Relaxed structures: ScBiSb2S3Te3

In ScBiSb2S3Te3, every Sc atom was replaced by As or In. Each began in the structure of ScBiSb2S3Te3, and the atoms and the lattice relaxed within its symmetry.

ScBiSb2S3Te3 (Pm), relaxed in r2SCAN+D3(BJ) (VASP):
{"group": "Pm", "cell": {"a": 7.052, "b": 4.023, "c": 10.463, "beta": 104.6}, "sites": [["Bi", "1b", 0.9246, 0.5, 0.1769], ["S", "1a", 0.0037, 0, 0.9698], ["S", "1a", 0.2059, 0, 0.6982], ["S", "1b", 0.2952, 0.5, 0.3378], ["Sb", "1a", 0.3979, 0, 0.2014], ["Sb", "1a", 0.5751, 0, 0.7956], ["Sc", "1b", 0.0965, 0.5, 0.8242], ["Te", "1a", 0.809, 0, 0.3565], ["Te", "1b", 0.4882, 0.5, 0.0044], ["Te", "1b", 0.7038, 0.5, 0.6352]]}

BiAsSb2S3Te3 (Pm), unstable to distortion according to a learned potential, relaxed in rev-vdW-DF2 (VASP):
{"group": "Pm", "cell": {"a": 6.934, "b": 4.036, "c": 10.329, "beta": 103.67}, "sites": [["As", "1b", 0.0828, 0.5, 0.7927], ["Bi", "1b", 0.9184, 0.5, 0.1588], ["S", "1a", 0.198, 0, 0.681], ["S", "1a", 0.9834, 0, 0.9655], ["S", "1b", 0.3011, 0.5, 0.3635], ["Sb", "1a", 0.408, 0, 0.2296], ["Sb", "1a", 0.5978, 0, 0.8133], ["Te", "1a", 0.8265, 0, 0.3615], ["Te", "1b", 0.4791, 0.5, 0.0087], ["Te", "1b", 0.7049, 0.5, 0.6254]]}

InBiSb2S3Te3 (Pm), relaxed in rev-vdW-DF2 (VASP):
{"group": "Pm", "cell": {"a": 7.041, "b": 4.124, "c": 10.224, "beta": 104.59}, "sites": [["Bi", "1b", 0.9259, 0.5, 0.1733], ["In", "1b", 0.0908, 0.5, 0.8008], ["S", "1a", 0.2134, 0, 0.6777], ["S", "1a", 0.9965, 0, 0.9794], ["S", "1b", 0.2966, 0.5, 0.3515], ["Sb", "1a", 0.4005, 0, 0.2138], ["Sb", "1a", 0.5854, 0, 0.8054], ["Te", "1a", 0.8171, 0, 0.3648], ["Te", "1b", 0.4807, 0.5, 0.0068], ["Te", "1b", 0.6932, 0.5, 0.6265]]}

BiAsSb2S3Te3 (Pm), held on the lattice of ScBiSb2S3Te3, relaxed in r2SCAN+D3(BJ) (VASP):
{"group": "Pm", "cell": {"a": 7.052, "b": 4.023, "c": 10.465, "beta": 104.6}, "sites": [["As", "1b", 0.0817, 0.5, 0.7851], ["Bi", "1b", 0.9118, 0.5, 0.1596], ["S", "1a", 0.1906, 0, 0.6852], ["S", "1a", 0.9723, 0, 0.9715], ["S", "1b", 0.305, 0.5, 0.3516], ["Sb", "1a", 0.4122, 0, 0.2249], ["Sb", "1a", 0.6133, 0, 0.8229], ["Te", "1a", 0.8196, 0, 0.3578], ["Te", "1b", 0.4831, 0.5, 0.0065], ["Te", "1b", 0.7103, 0.5, 0.6349]]}

BiAsSb2S3Te3 (Pm), held on the lattice of ScBiSb2S3Te3, relaxed in rev-vdW-DF2 (VASP):
{"group": "Pm", "cell": {"a": 7.071, "b": 4.037, "c": 10.354, "beta": 104.5}, "sites": [["As", "1b", 0.085, 0.5, 0.7933], ["Bi", "1b", 0.9169, 0.5, 0.1621], ["S", "1a", 0.1959, 0, 0.6836], ["S", "1a", 0.9805, 0, 0.969], ["S", "1b", 0.2994, 0.5, 0.3565], ["Sb", "1a", 0.4085, 0, 0.2241], ["Sb", "1a", 0.6035, 0, 0.8147], ["Te", "1a", 0.8218, 0, 0.3625], ["Te", "1b", 0.4812, 0.5, 0.0067], ["Te", "1b", 0.7073, 0.5, 0.6275]]}
